Relaxed structures: Al6PAs5

One point defect at a time was put into Al6PAs5: Al vacancy (site 1 of 3); As vacancy (site 3 of 3). The perfect cell has 48 atoms. Its lattice was held, and the atoms relaxed.

Al6PAs5 (C2), relaxed in optPBE-vdW (VASP):
{"group": "C2", "cell": {"a": 12.761, "b": 5.706, "c": 8.072, "beta": 108.43}, "sites": [["Al", "4c", 0.0005, 0.9942, 0.256], ["Al", "4c", 0.1626, 0.5078, 0.5807], ["Al", "4c", 0.1661, 0.498, 0.0836], ["As", "2a", 0, 0.7506, 0], ["As", "4c", 0.1659, 0.2497, 0.8306], ["As", "4c", 0.1667, 0.2497, 0.3356], ["P", "2b", 0, 0.7507, 0.5]]}

A neutral Al vacancy (site 1 of 3) in Al6PAs5 (C2), 48-atom cell, spin-polarized, relaxed in HSE06 (our DFT code):
47
Lattice="-2.5253 5.6463 7.5771 -2.5253 -5.6463 7.5771 12.626 0 -0.0001" pbc="T T T"
Al 8.212 -0.005 0.632
Al -0.633 0.003 1.917
As 7.56 -1.403 2.541
As 1.26 1.439 2.523
Al 3.196 0.052 3.173
P 11.396 -1.479 3.675
P 5.061 1.409 3.8
Al 0.602 -2.787 4.419
Al 6.931 0.041 4.423
Al 0.561 2.851 4.4
As 2.531 -1.405 5.036
As 8.897 1.373 5.077
Al 4.423 -2.855 5.642
Al 4.424 2.783 5.65
As -0.005 -4.233 6.305
As 6.3 -1.413 6.298
As -0.032 1.406 6.307
As 6.312 4.22 6.3
Al 8.238 -2.784 6.928
Al 1.871 -0.024 6.947
Al 8.226 2.795 6.951
As 10.118 -1.324 7.513
As 3.788 -4.236 7.578
As 3.77 1.406 7.585
As 10.097 4.244 7.572
Al -0.651 -2.784 8.181
Al 5.665 -0.025 8.222
Al -0.658 2.81 8.218
As 7.59 -4.208 8.844
As 1.273 -1.42 8.87
As 7.565 1.408 8.865
As 1.258 4.23 8.862
Al 3.155 -2.864 9.524
Al 9.461 -0.027 9.492
Al 3.139 2.792 9.519
As 5.055 -1.435 10.142
As -1.272 1.407 10.126
Al 7.013 -2.811 10.781
Al 0.667 0.031 10.761
Al 6.955 2.861 10.757
P 8.839 -1.398 11.358
P 2.522 1.408 11.372
Al 4.377 0.033 11.988
As -0.007 -1.429 12.625
As 6.31 1.413 12.621
Al 8.215 -0.022 13.211
Al -0.629 -0.014 14.527

A neutral Al vacancy (site 1 of 3) in Al6PAs5 (C2), 48-atom cell, spin-polarized, relaxed in PBEsol (our DFT code) (doubtful):
47
Lattice="-2.5221 5.6387 7.5677 -2.5221 -5.6387 7.5677 12.6096 0 -0.0003" pbc="T T T"
Al 8.22 0.001 0.63
Al -0.646 -0.07 1.968
As 7.574 -1.406 2.537
As 1.24 1.434 2.498
Al 3.185 0.055 3.158
P 5.064 1.4 3.792
P 11.318 -1.299 3.866
Al 0.518 -2.716 4.374
Al 6.951 0.046 4.42
Al 0.535 2.799 4.411
As 2.509 -1.406 5.014
As 8.983 1.28 5.112
Al 4.413 -2.844 5.625
Al 4.421 2.772 5.641
As -0.007 -4.204 6.275
As 6.3 -1.412 6.291
As -0.153 1.297 6.271
As 6.317 4.206 6.287
Al 8.271 -2.749 6.918
Al 1.837 -0.019 6.921
Al 8.233 2.76 6.929
As -2.469 -1.202 7.408
As 3.784 -4.233 7.559
As 3.758 1.394 7.576
As 10.087 4.227 7.559
Al -0.683 -2.752 8.147
Al 5.667 -0.032 8.222
Al -0.659 2.77 8.182
As 7.615 -4.205 8.827
As 1.25 4.215 8.839
As 1.264 -1.419 8.855
As 7.559 1.413 8.868
Al 3.151 -2.864 9.509
Al 9.451 -0.047 9.471
Al 3.141 2.791 9.504
As 5.06 -1.453 10.142
As -1.286 1.411 10.121
Al 0.649 0.028 10.749
Al 7.017 -2.848 10.79
Al 7.037 2.925 10.763
P -3.783 -1.41 11.351
P 2.517 1.401 11.356
Al 4.385 0.041 11.973
As -0.024 -1.451 12.613
As 6.318 1.434 12.59
Al 8.204 -0.017 13.198
Al -0.642 -0.01 14.499

A neutral Al vacancy (site 1 of 3) in Al6PAs5 (C2), 48-atom cell, spin-polarized, relaxed in r2SCAN (our DFT code):
47
Lattice="-2.524 5.6432 7.573 -2.524 -5.6432 7.573 12.6193 0 -0.0002" pbc="T T T"
Al 8.207 -0.005 0.633
Al -0.636 -0.005 1.926
As 7.559 -1.405 2.539
As 1.258 1.433 2.524
Al 3.192 0.047 3.171
P 11.383 -1.46 3.697
P 5.058 1.408 3.795
Al 0.593 -2.779 4.414
Al 6.93 0.039 4.418
Al 0.564 2.847 4.4
As 2.528 -1.406 5.033
As 8.886 1.38 5.066
Al 4.421 -2.851 5.64
Al 4.422 2.783 5.645
As -0.003 -4.231 6.3
As 6.299 -1.411 6.294
As -0.031 1.405 6.3
As 6.309 4.219 6.296
Al 8.23 -2.789 6.924
Al 1.867 -0.021 6.938
Al 8.224 2.793 6.944
As 10.107 -1.346 7.529
As 3.786 -4.233 7.573
As 3.769 1.406 7.578
As 10.092 4.241 7.57
Al -0.646 -2.79 8.18
Al 5.665 -0.022 8.215
Al -0.656 2.805 8.207
As 7.586 -4.211 8.84
As 1.272 -1.417 8.862
As 7.564 1.41 8.859
As 1.258 4.228 8.854
Al 3.153 -2.86 9.516
Al -3.163 -0.026 9.489
Al 3.139 2.791 9.51
As 5.052 -1.432 10.131
As -1.272 1.409 10.119
Al 7.007 -2.808 10.771
Al 0.665 0.033 10.752
Al 6.962 2.866 10.754
P -3.785 -1.398 11.355
P 2.522 1.408 11.365
Al 4.377 0.032 11.98
As -0.005 -1.426 12.616
As 6.308 1.413 12.611
Al 8.21 -0.02 13.208
Al -0.629 -0.013 14.517

A neutral Al vacancy (site 1 of 3) in Al6PAs5 (C2), 48-atom cell, spin-polarized, relaxed in optPBE-vdW (VASP) (doubtful):
47
Lattice="-2.5523 5.7065 7.6583 -2.5523 -5.7065 7.6583 12.7607 0 -0.0002" pbc="T T T"
Al 8.306 -0.001 0.641
Al -0.654 -0.068 1.992
As 1.257 1.445 2.537
As 7.662 -1.426 2.571
Al 3.228 0.056 3.203
P 5.119 1.421 3.836
P -1.291 -1.36 3.871
Al 0.535 -2.761 4.424
Al 7.015 0.044 4.467
Al 0.552 2.856 4.452
As 2.542 -1.428 5.074
As 9.035 1.345 5.154
Al 4.466 -2.885 5.689
Al 4.475 2.806 5.703
As -0.006 -4.263 6.349
As 6.372 -1.434 6.362
As -0.096 1.361 6.358
As 6.384 4.265 6.362
Al 8.352 -2.803 7.002
Al 1.876 -0.024 7.006
Al 8.322 2.811 7.023
As 10.241 -1.276 7.549
As 3.828 -4.282 7.651
As 3.809 1.415 7.665
As 10.209 4.282 7.651
Al -0.678 -2.804 8.253
Al 5.734 -0.032 8.312
Al -0.665 2.818 8.291
As 7.696 -4.264 8.941
As 1.272 4.271 8.95
As 1.283 -1.438 8.96
As 7.649 1.425 8.971
Al 3.188 -2.9 9.626
Al -3.199 -0.042 9.598
Al 3.18 2.821 9.621
As -1.292 1.423 10.238
As 5.114 -1.461 10.256
Al 7.1 -2.861 10.907
Al 0.67 0.033 10.873
Al 7.115 2.949 10.89
P -3.828 -1.424 11.488
P 2.55 1.42 11.49
Al 4.432 0.044 12.113
As 6.391 1.444 12.74
As -0.013 -1.456 12.759
Al 8.302 -0.021 13.354
Al -0.645 -0.011 14.673

A neutral As vacancy (site 3 of 3) in Al6PAs5 (C2), 48-atom cell, spin-polarized, relaxed in HSE06 (our DFT code):
{"group": "C2", "cell": {"a": 15.974, "b": 11.293, "c": 12.626, "beta": 108.43}, "sites": [["Al", "4c", 0.039, 0.2444, 0.1707], ["Al", "4c", 0.0403, 0.7522, 0.1681], ["Al", "4c", 0.0432, 0.5044, 0.6648], ["Al", "4c", 0.0505, 0.9776, 0.6475], ["Al", "4c", 0.1259, 0.7746, 0.5157], ["Al", "4c", 0.1265, 0.2497, 0.4987], ["Al", "4c", 0.1267, 0.5009, 0.0022], ["Al", "4c", 0.1277, 0.0019, 0.998], ["Al", "4c", 0.2031, 0.5044, 0.3403], ["Al", "4c", 0.2071, 0.9968, 0.3383], ["Al", "4c", 0.2091, 0.2457, 0.8353], ["Al", "4c", 0.2129, 0.7462, 0.8389], ["As", "2a", 0, 0.1232, 0], ["As", "2a", 0, 0.6262, 0], ["As", "2b", 0, 0.3752, 0.5], ["As", "4c", 0.076, 0.1116, 0.3397], ["As", "4c", 0.0804, 0.6397, 0.3445], ["As", "4c", 0.0847, 0.376, 0.8327], ["As", "4c", 0.0865, 0.8738, 0.8302], ["As", "4c", 0.164, 0.3748, 0.1714], ["As", "4c", 0.1672, 0.875, 0.1664], ["As", "4c", 0.1697, 0.1229, 0.6646], ["As", "4c", 0.1705, 0.6274, 0.6679], ["P", "4c", 0.2468, 0.3768, 0.4981], ["P", "4c", 0.2497, 0.1236, 0.998]]}

A neutral As vacancy (site 3 of 3) in Al6PAs5 (C2), 48-atom cell, spin-polarized, relaxed in PBEsol (our DFT code):
{"group": "C2", "cell": {"a": 15.954, "b": 11.277, "c": 12.61, "beta": 108.43}, "sites": [["Al", "4c", 0.0389, 0.2438, 0.1712], ["Al", "4c", 0.0403, 0.7523, 0.1684], ["Al", "4c", 0.0432, 0.5048, 0.6647], ["Al", "4c", 0.0503, 0.9748, 0.6442], ["Al", "4c", 0.1242, 0.7774, 0.5162], ["Al", "4c", 0.1266, 0.2492, 0.4985], ["Al", "4c", 0.1267, 0.5006, 0.0026], ["Al", "4c", 0.1277, 0.0018, 0.9976], ["Al", "4c", 0.2028, 0.5052, 0.341], ["Al", "4c", 0.2069, 0.9971, 0.3385], ["Al", "4c", 0.2088, 0.2455, 0.8351], ["Al", "4c", 0.2129, 0.7462, 0.8388], ["As", "2a", 0, 0.1231, 0], ["As", "2a", 0, 0.6264, 0], ["As", "2b", 0, 0.375, 0.5], ["As", "4c", 0.075, 0.1103, 0.34], ["As", "4c", 0.0802, 0.6411, 0.3456], ["As", "4c", 0.0846, 0.3762, 0.8326], ["As", "4c", 0.0863, 0.8742, 0.8292], ["As", "4c", 0.1639, 0.3747, 0.1722], ["As", "4c", 0.1674, 0.875, 0.1664], ["As", "4c", 0.1694, 0.1223, 0.6644], ["As", "4c", 0.1705, 0.628, 0.6673], ["P", "4c", 0.247, 0.3766, 0.4982], ["P", "4c", 0.2498, 0.1235, 0.9979]]}

A neutral As vacancy (site 3 of 3) in Al6PAs5 (C2), 48-atom cell, spin-polarized, relaxed in r2SCAN (our DFT code):
{"group": "C2", "cell": {"a": 15.965, "b": 11.286, "c": 12.619, "beta": 108.43}, "sites": [["Al", "4c", 0.0391, 0.2447, 0.1704], ["Al", "4c", 0.0404, 0.7521, 0.1681], ["Al", "4c", 0.0432, 0.5042, 0.6649], ["Al", "4c", 0.05, 0.9783, 0.6481], ["Al", "4c", 0.1258, 0.7739, 0.515], ["Al", "4c", 0.1265, 0.2497, 0.4988], ["Al", "4c", 0.1266, 0.5009, 0.002], ["Al", "4c", 0.1276, 0.0018, 0.9981], ["Al", "4c", 0.2034, 0.5042, 0.3401], ["Al", "4c", 0.2073, 0.997, 0.3381], ["Al", "4c", 0.209, 0.2458, 0.8352], ["Al", "4c", 0.2127, 0.7463, 0.8387], ["As", "2a", 0, 0.1232, 0], ["As", "2a", 0, 0.6262, 0], ["As", "2b", 0, 0.3752, 0.5], ["As", "4c", 0.0764, 0.1123, 0.3394], ["As", "4c", 0.0805, 0.639, 0.344], ["As", "4c", 0.0846, 0.3759, 0.8327], ["As", "4c", 0.0864, 0.8738, 0.8304], ["As", "4c", 0.164, 0.3748, 0.1711], ["As", "4c", 0.1672, 0.875, 0.1665], ["As", "4c", 0.1695, 0.1229, 0.6646], ["As", "4c", 0.1703, 0.6274, 0.6678], ["P", "4c", 0.2469, 0.3768, 0.4982], ["P", "4c", 0.2497, 0.1237, 0.998]]}

A neutral As vacancy (site 3 of 3) in Al6PAs5 (C2), 48-atom cell, spin-polarized, relaxed in optPBE-vdW (VASP):
{"group": "C2", "cell": {"a": 16.145, "b": 11.413, "c": 12.761, "beta": 108.43}, "sites": [["Al", "4c", 0.039, 0.2446, 0.1705], ["Al", "4c", 0.0403, 0.7522, 0.1681], ["Al", "4c", 0.0432, 0.5044, 0.6648], ["Al", "4c", 0.0504, 0.9767, 0.6464], ["Al", "4c", 0.1257, 0.7755, 0.5159], ["Al", "4c", 0.1268, 0.2499, 0.4987], ["Al", "4c", 0.1269, 0.5011, 0.0023], ["Al", "4c", 0.1279, 0.0021, 0.9981], ["Al", "4c", 0.2032, 0.5043, 0.3406], ["Al", "4c", 0.2072, 0.9967, 0.3387], ["Al", "4c", 0.2091, 0.2454, 0.8356], ["Al", "4c", 0.2129, 0.7457, 0.8395], ["As", "2a", 0, 0.1231, 0], ["As", "2a", 0, 0.6262, 0], ["As", "2b", 0, 0.3751, 0.5], ["As", "4c", 0.076, 0.1118, 0.3396], ["As", "4c", 0.0805, 0.6397, 0.3444], ["As", "4c", 0.0848, 0.376, 0.8328], ["As", "4c", 0.0866, 0.8738, 0.8304], ["As", "4c", 0.1642, 0.3747, 0.1713], ["As", "4c", 0.1674, 0.875, 0.1665], ["As", "4c", 0.1698, 0.123, 0.6646], ["As", "4c", 0.1706, 0.6274, 0.668], ["P", "4c", 0.2468, 0.377, 0.4981], ["P", "4c", 0.2497, 0.1235, 0.9979]]}
